Computed properties of Rb2La2S3Se (P3m1)

Rb2La2S3Se was derived from Cs2La2S3Se (P3m1) by replacing Cs by Rb.

How was it computed?
We optimised the atoms and lattice with plane-wave HSE06 in VASP, keeping the symmetry. For comparison we relaxed it with r2SCAN (VASP).

Computing times, on virtual CPUs of a shared Intel Xeon server
Method | k-points | One run
HSE06 (VASP) | 4×4×1 | 3.7 min on 2 CPUs
r2SCAN (VASP) | 7×7×2 | 6.2 min on 1 CPU
Hartree-Fock (VASP) | 4×4×1 | 4.1 min on 2 CPUs
HSE06+BSE (VASP) | 7×7×2 | 17 min on 16 CPUs
One run is the wall time to compute the 8-atom cell from scratch, at fixed geometry with those k-points, plus any analysis of its bands, orbitals and charges, which differs between methods. Semilocal runs correct the energies, forces and stresses of HSE06 (VASP) for a coarse k-mesh, and a single run's time leaves them out. The time of a method with +BSE in its name includes its semilocal bands and screening, but not the run whose gap it borrows.

The formation energy's elemental references include the S8 molecule. The HSE06 k-mesh is coarse, which can put its gap about 0.05 eV off.

What does the calculation predict?
Band gap (eV): HSE06 gives 3.24, r2SCAN gives 2.78
Formation energy (eV/atom): HSE06 gives −2.055, r2SCAN gives −2.168
Volume per atom (Å³): HSE06 gives 31.58, r2SCAN gives 31.66

In HSE06 the gap is indirect; the valence edge is mainly Se p and S p; the conduction edge is mainly La d. Hartree-Fock typically makes a semiconductor's gap 5.9 eV too wide. Hartree-Fock in the program VASP disagrees on the band gap, giving 9.07 eV. PBEsol+D3(BJ) in the program GPAW has no result, as it didn't converge within the allowed steps. r2SCAN+D3(BJ) in the program GPAW has no result, as it didn't converge within the allowed steps.

What is known of its stability?
At 0 K, the machine-learned potential MACE-MPA-0 finds no imaginary vibration in a supercell of 32 atoms.

Where are the atoms?
data_Rb2La2S3Se
_symmetry_space_group_name_H-M 'P3m1'
_symmetry_Int_Tables_number 156
_cell_length_a 4.333
_cell_length_b 4.333
_cell_length_c 15.54
_cell_angle_alpha 90
_cell_angle_beta 90
_cell_angle_gamma 120
loop_
_atom_site_label
_atom_site_fract_x
_atom_site_fract_y
_atom_site_fract_z
S1 0 0 0.3412
S2 0.3333 0.6667 0.1474
S3 0.3333 0.6667 0.8488
Se1 0 0 0.6448
Rb1 0 0 0.999
Rb2 0.3333 0.6667 0.4912
La1 0.6667 0.3333 0.2447
La2 0.6667 0.3333 0.7526